Relaxed structures: BaMg2Ag2Ga2

Films of BaMg2Ag2Ga2 were cut with (11-20) or (10-11) faces. Each has the bulk's composition, and bare surfaces. Indices refer to the conventional cell of the ordered crystal (R-3m). The in-plane lattice was held at the bulk's, and all atoms relaxed.

BaMg2Ag2Ga2 (R-3m), relaxed in PBEsol:
{"group": "R-3m", "cell": {"a": 4.53, "c": 26.667}, "sites": [["Ag", "6c", 0, 0, 0.4396], ["Ba", "3a", 0, 0, 0], ["Ga", "6c", 0, 0, 0.2492], ["Mg", "6c", 0, 0, 0.1388]]}

The (11-20) surface of BaMg2Ag2Ga2 (R-3m), 11.3 Å film, relaxed in r2SCAN:
35
Lattice="9.4322 0.0298 0 -2.2309 7.5811 0 0 0 22.0614" pbc="T T F"
Ga 1.959 2.12 6.411
Mg 4.677 2.631 6.439
Ba -1.115 3.791 6.441
Mg 2.524 4.98 6.439
Ga 5.242 5.491 6.411
Ag 6.136 0.178 6.586
Ag 1.065 7.433 6.586
Ba 0 0 8.644
Ga 6.536 1.899 8.663
Ag 2.062 3.392 8.749
Ag 5.139 4.218 8.749
Ga 0.666 5.712 8.663
Mg 3.66 1.105 8.916
Mg 3.541 6.506 8.916
Ag 6.501 0.596 11.031
Ga 1.905 1.942 11.031
Mg 4.777 2.796 11.031
Ba -1.115 3.791 11.031
Mg 2.424 4.815 11.031
Ga 5.296 5.669 11.031
Ag 0.701 7.015 11.031
Mg 3.66 1.105 13.145
Mg 3.541 6.506 13.145
Ag 2.062 3.392 13.312
Ag 5.139 4.218 13.312
Ba 0 0 13.418
Ga 6.536 1.899 13.398
Ga 0.666 5.712 13.398
Ag 6.136 0.178 15.476
Ag 1.065 7.433 15.476
Ga 1.959 2.12 15.65
Mg 4.677 2.631 15.622
Ba -1.115 3.791 15.621
Mg 2.524 4.98 15.622
Ga 5.242 5.491 15.65

The (11-20) surface of BaMg2Ag2Ga2 (R-3m), 11.3 Å film, relaxed in PBEsol:
35
Lattice="9.2671 0.0005 0 -2.2151 7.5276 0 0 0 22.0614" pbc="T T F"
Mg 4.608 2.597 6.396
Mg 2.444 4.932 6.396
Ga 1.891 2.073 6.458
Ba -1.108 3.764 6.492
Ga 5.161 5.455 6.458
Ag 6.044 0.181 6.601
Ag 1.008 7.347 6.601
Ba 0 0 8.683
Ga 6.45 1.864 8.685
Ga 0.602 5.664 8.685
Ag 2.02 3.386 8.753
Ag 5.032 4.143 8.753
Mg 3.588 1.1 8.902
Mg 3.463 6.429 8.902
Ag 6.371 0.542 11.031
Ga 1.832 1.927 11.031
Mg 4.693 2.745 11.031
Ba -1.108 3.764 11.031
Mg 2.359 4.783 11.031
Ga 5.22 5.601 11.031
Ag 0.681 6.986 11.031
Mg 3.588 1.1 13.159
Mg 3.463 6.429 13.159
Ag 2.02 3.386 13.308
Ag 5.032 4.143 13.308
Ba 0 0 13.378
Ga 6.45 1.864 13.376
Ga 0.602 5.664 13.376
Ag 6.044 0.181 15.46
Ag 1.008 7.347 15.46
Ga 1.891 2.073 15.604
Ba -1.108 3.764 15.569
Ga 5.161 5.455 15.604
Mg 4.608 2.597 15.665
Mg 2.444 4.932 15.665

The (10-11) surface of BaMg2Ag2Ga2 (R-3m), 11.6 Å film, relaxed in r2SCAN:
21
Lattice="9.4322 0.0255 0 -1.1154 4.4241 0 0 0 24.1768" pbc="T T F"
Ag 4.452 3.475 6.855
Ga 1.545 0.389 7.51
Ba 8.011 2.02 7.838
Mg 4.341 1.095 8.211
Mg 2.051 2.87 8.47
Ga 5.399 3.714 9.214
Ag 2.225 0.561 10.154
Ag 5.539 1.397 10.618
Ga 0.602 2.504 10.935
Mg 3.413 3.213 11.242
Ba 7.188 4.165 12.088
Mg 2.647 0.667 12.934
Ga 5.458 1.376 13.242
Ag 0.521 2.484 13.559
Ag 3.836 3.32 14.023
Ga 0.661 0.167 14.963
Mg 4.009 1.011 15.707
Mg 1.719 2.786 15.966
Ba 7.482 1.886 16.339
Ga 4.515 3.491 16.667
Ag 1.608 0.405 17.322

The (10-11) surface of BaMg2Ag2Ga2 (R-3m), 11.6 Å film, relaxed in PBEsol:
21
Lattice="9.2671 0.0005 0 -1.1076 4.3929 0 0 0 24.1768" pbc="T T F"
Ag 4.41 3.448 6.907
Ga 1.432 0.361 7.567
Ba 7.825 1.973 7.848
Mg 4.27 1.077 8.217
Mg 1.992 2.838 8.46
Ga 5.342 3.683 9.268
Ag 2.203 0.555 10.163
Ag 5.433 1.37 10.644
Ga 0.531 2.47 10.906
Mg 3.334 3.177 11.251
Ba 7.052 4.114 12.088
Mg 2.61 0.658 12.926
Ga 5.413 1.365 13.271
Ag 0.511 2.465 13.533
Ag 3.741 3.279 14.014
Ga 0.602 0.152 14.908
Mg 3.952 0.997 15.717
Mg 1.674 2.758 15.96
Ba 7.386 1.862 16.328
Ga 4.512 3.474 16.61
Ag 1.534 0.387 17.27
